Relaxed structures: Na3BiO4

The amount of N in strained Na3BiO4 was varied, by putting it in place of one O atom (6-fold site) in cells of 32, 16 and 8 atoms. In each cell the atoms and the lattice normal to the strained plane relaxed.

Na3BiO4 (Cmmm), under -0.8% of biaxial strain in the (001) plane (on the ordered crystal's own axes), relaxed in PBEsol (Quantum ESPRESSO):
{"group": "Cmmm", "cell": {"a": 6.659, "b": 9.331, "c": 3.32}, "sites": [["Bi", "2d", 0, 0, 0.5], ["Na", "2c", 0, 0.5, 0.5], ["Na", "4e", 0.25, 0.25, 0], ["O", "4g", 0.2247, 0, 0], ["O", "4j", 0, 0.2183, 0.5]]}

N substituting for O (6-fold site) in Na3BiO4 (Cmmm), under -0.8% of biaxial strain in the (001) plane (on the ordered crystal's own axes), 6.25% N, spin-polarized, relaxed in PBEsol (Quantum ESPRESSO):
{"group": "Imm2", "cell": {"a": 9.331, "b": 13.312, "c": 6.659}, "sites": [["Bi", "4d", 0, 0.1249, 0.9976], ["Bi", "4d", 0, 0.3748, 0.0018], ["N", "2a", 0, 0, 0.2258], ["Na", "4c", 0.2435, 0.5, 0.7505], ["Na", "4c", 0.2497, 0, 0.7492], ["Na", "4d", 0, 0.1267, 0.5031], ["Na", "4d", 0, 0.3749, 0.4996], ["Na", "8e", 0.2495, 0.2498, 0.2501], ["O", "2a", 0, 0, 0.7701], ["O", "2b", 0, 0.5, 0.2246], ["O", "2b", 0, 0.5, 0.7767], ["O", "4d", 0, 0.2493, 0.7758], ["O", "4d", 0, 0.251, 0.2231], ["O", "8e", 0.2183, 0.3749, 0.9994], ["O", "8e", 0.2205, 0.1246, 0.0008]]}

N substituting for O (6-fold site) in Na3BiO4 (Cmmm), under -0.8% of biaxial strain in the (001) plane (on the ordered crystal's own axes), 12.5% N, spin-polarized, relaxed in PBEsol (Quantum ESPRESSO):
16
Lattice="-5.7317 -0.006 3.3356 1.8698 -5.4182 3.3356 5.7317 0.006 3.3356" pbc="T T T"
O 1.676 -1.194 1.659
Bi -0.002 -0.003 1.662
N 2.747 -4.186 3.336
Na 0.898 -2.672 3.336
O -0.864 -1.213 3.336
O 4.85 -1.233 3.336
Na -2.819 -0.025 3.336
Na 2.862 -0.005 3.336
O 0.193 -4.225 4.994
Na -1.92 -2.696 4.988
Na 3.812 -2.69 5.019
O 1.676 -1.194 5.012
Bi -0.002 -0.003 5.009
O 2.72 -4.224 6.671
Na 0.929 -2.716 6.671
O 0.193 -4.225 8.348

N substituting for O (6-fold site) in Na3BiO4 (Cmmm), under -0.8% of biaxial strain in the (001) plane (on the ordered crystal's own axes), 25% N, spin-polarized, relaxed in PBEsol (Quantum ESPRESSO):
8
Lattice="0 0 3.3533 -5.7317 -0.006 0 1.8698 -5.4182 0" pbc="T T T"
N -3.002 -4.216 0
Na 0.891 -2.678 0
O -0.881 -1.238 0
Na -2.822 -0.034 0
O 0.179 -4.211 1.677
Na -1.911 -2.683 1.677
O -4.038 -1.208 1.677
Bi -0.004 -0.006 1.677
